Relaxed structures: SrNi2In2

The outermost plane of In on both faces of a (001) film of SrNi2In2 was replaced by Al, Sn or Tl. The film has 10 atoms in its cell. They relaxed, at the in-plane lattice that an earlier step gave it.

A (001) film of SrNi2In2, about 10 Å thick (on the ordered crystal's own axes), relaxed in PBEsol (our DFT code):
10
Lattice="4.0791 0 0 -2.0395 5.2876 0 0 0 21.8624" pbc="T T F"
In 2.04 1.175 6.541
Ni 0 1.655 7.962
Sr 2.04 4.086 8.501
Ni 2.04 1.116 9.153
In 0 1.927 10.55
In 0 4.892 11.313
Ni 0 0.415 12.71
Sr 2.04 2.733 13.362
Ni 0 5.163 13.9
In 0 0.356 15.321

A (001) film of SrNi2In2, about 10 Å thick (on the ordered crystal's own axes), relaxed in r2SCAN (VASP):
10
Lattice="4.0791 0 0 -2.0395 5.2876 0 0 0 21.8624" pbc="T T F"
In 2.04 1.189 6.481
Ni 0 1.64 7.917
Sr 2.04 4.077 8.46
Ni 2.04 1.107 9.121
In 0 1.913 10.53
In 0 4.906 11.333
Ni 0 0.424 12.742
Sr 2.04 2.742 13.402
Ni 0 5.179 13.945
In 0 0.342 15.382

A (001) film of SrNi2In2, about 10 Å thick (on the ordered crystal's own axes), with Al for the outermost In, relaxed in PBEsol (our DFT code):
10
Lattice="4.0791 0 0 -2.0395 5.2876 0 0 0 21.7808" pbc="T T F"
Al 2.04 1.203 6.818
Ni 0 1.633 7.878
Sr 2.04 4.1 8.44
Ni 2.04 1.119 9.148
In 0 1.953 10.496
In 0 4.866 11.285
Ni 0 0.412 12.632
Sr 2.04 2.719 13.34
Ni 0 5.185 13.903
Al 0 0.328 14.962

A (001) film of SrNi2In2, about 10 Å thick (on the ordered crystal's own axes), with Al for the outermost In, relaxed in r2SCAN (VASP):
10
Lattice="4.0791 0 0 -2.0395 5.2876 0 0 0 21.7808" pbc="T T F"
Al 2.04 1.216 6.775
Ni 0 1.631 7.822
Sr 2.04 4.098 8.393
Ni 2.04 1.108 9.113
In 0 1.939 10.473
In 0 4.879 11.307
Ni 0 0.423 12.667
Sr 2.04 2.721 13.388
Ni 0 5.187 13.958
Al 0 0.315 15.005

A (001) film of SrNi2In2, about 10 Å thick (on the ordered crystal's own axes), with Sn for the outermost In, relaxed in PBEsol (our DFT code):
10
Lattice="4.0791 0 0 -2.0395 5.2876 0 0 0 21.7808" pbc="T T F"
Sn 2.04 1.188 6.586
Ni 0 1.683 7.917
Sr 2.04 4.101 8.441
Ni 2.04 1.118 9.14
In 0 1.927 10.504
In 0 4.892 11.277
Ni 0 0.413 12.64
Sr 2.04 2.718 13.34
Ni 0 5.136 13.864
Sn 0 0.343 15.195

A (001) film of SrNi2In2, about 10 Å thick (on the ordered crystal's own axes), with Sn for the outermost In, relaxed in r2SCAN (VASP):
10
Lattice="4.0791 0 0 -2.0395 5.2876 0 0 0 21.7808" pbc="T T F"
Sn 2.04 1.169 6.543
Ni 0 1.676 7.881
Sr 2.04 4.087 8.38
Ni 2.04 1.103 9.113
In 0 1.919 10.489
In 0 4.899 11.292
Ni 0 0.428 12.667
Sr 2.04 2.732 13.401
Ni 0 5.143 13.9
Sn 0 0.362 15.237

A (001) film of SrNi2In2, about 10 Å thick (on the ordered crystal's own axes), with Tl for the outermost In, relaxed in PBEsol (our DFT code):
10
Lattice="4.0791 0 0 -2.0395 5.2876 0 0 0 21.7808" pbc="T T F"
Tl 2.04 1.211 6.378
Ni 0 1.649 7.937
Sr 2.04 4.08 8.473
Ni 2.04 1.116 9.104
In 0 1.917 10.512
In 0 4.901 11.269
Ni 0 0.415 12.677
Sr 2.04 2.739 13.308
Ni 0 5.17 13.844
Tl 0 0.321 15.403

A (001) film of SrNi2In2, about 10 Å thick (on the ordered crystal's own axes), with Tl for the outermost In, relaxed in r2SCAN (VASP):
10
Lattice="4.0791 0 0 -2.0395 5.2876 0 0 0 21.7808" pbc="T T F"
Tl 2.04 1.222 6.318
Ni 0 1.635 7.899
Sr 2.04 4.07 8.431
Ni 2.04 1.109 9.076
In 0 1.906 10.496
In 0 4.913 11.285
Ni 0 0.422 12.705
Sr 2.04 2.749 13.35
Ni 0 5.183 13.882
Tl 0 0.309 15.463
